Relaxed structures: HfTaMn2

Films of HfTaMn2 with (110) faces were cut to different thicknesses. Each has the bulk's composition, and bare surfaces. The in-plane lattice was held at the bulk's, and all atoms relaxed.

The (110) surface of HfTaMn2 (P4/mmm), 4.3 Å film, spin-polarized, relaxed in PBEsol:
8
Lattice="6.1594 0 0 0 4.3352 0 0 0 15.1669" pbc="T T F"
Hf 0 2.168 6.381
Ta 3.08 2.168 6.468
Mn 1.631 0 6.761
Mn 4.529 0 6.761
Mn 1.631 2.168 8.406
Mn 4.529 2.168 8.406
Ta 3.08 0 8.699
Hf 0 0 8.786

The (110) surface of HfTaMn2 (P4/mmm), 6.5 Å film, spin-polarized, relaxed in PBEsol:
12
Lattice="6.1594 0 0 0 4.3352 0 0 0 17.3338" pbc="T T F"
Hf 0 2.168 6.354
Ta 3.08 2.168 6.534
Mn 1.638 0 6.618
Mn 4.522 0 6.618
Hf 0 0 8.667
Ta 3.08 0 8.667
Mn 1.594 2.168 8.667
Mn 4.565 2.168 8.667
Mn 1.638 0 10.716
Mn 4.522 0 10.716
Ta 3.08 2.168 10.8
Hf 0 2.168 10.98

The (110) surface of HfTaMn2 (P4/mmm), 8.7 Å film, spin-polarized, relaxed in PBEsol:
16
Lattice="6.1594 0 0 0 4.3352 0 0 0 19.5007" pbc="T T F"
Hf 0 2.168 6.359
Mn 1.66 0 6.62
Mn 4.499 0 6.62
Ta 3.08 2.168 6.556
Hf 0 0 8.649
Mn 1.592 2.168 8.621
Mn 4.567 2.168 8.621
Ta 3.08 0 8.706
Ta 3.08 2.168 10.794
Mn 1.592 0 10.88
Mn 4.567 0 10.88
Hf 0 2.168 10.852
Ta 3.08 0 12.944
Mn 1.66 2.168 12.881
Mn 4.499 2.168 12.881
Hf 0 0 13.142
